SrZrI2 (P-3m1)

The starting structure is that of LaI (P6_3/mmc), with La replaced by equal parts of Sr and Zr in one ordered arrangement.

Method
Structure relaxed by PBEsol in the program VASP. Relaxed separately: the machine-learned potential SevenNet-l3i5.

Computing times, on virtual CPUs of a shared server
Method | k-points | One run
PBEsol (VASP) | 12×12×4 | 72 s on 1 CPU
r2SCAN (VASP) | 12×12×4 | 5.5 min on 1 CPU
SevenNet-l3i5 | n/a | under 1 s on 1 CPU
One run is the wall time to compute the 4-atom cell from scratch, at fixed geometry with those k-points, plus any analysis of its bands, orbitals and charges, which differs between methods.

A machine-learned potential finds that this structure, once disturbed, distorts and gains at least 110 meV per atom. The formation energy's elemental references include the I2 molecule.

Structure
The crystal is trigonal, P-3m1 (No. 164), with a = 3.772 Å, c = 9.247 Å. Its sites are Sr 1b (0, 0, 1/2); Zr 1a (0, 0, 0); I 2d (1/3, 2/3, 0.218). Zr has 6 I at 2.97 Å.

Stability
At 0 K, SevenNet-l3i5 finds it unstable, with imaginary vibration in a supercell of 64 atoms (down to 60i cm⁻¹).

Properties
Formation energy (eV/atom): PBEsol gives −0.798, SevenNet-l3i5 gives −0.701
Volume per atom (Å³): PBEsol gives 28.49, SevenNet-l3i5 gives 29.99
Bulk modulus (GPa): SevenNet-l3i5 gives 42

It has no band gap in PBEsol.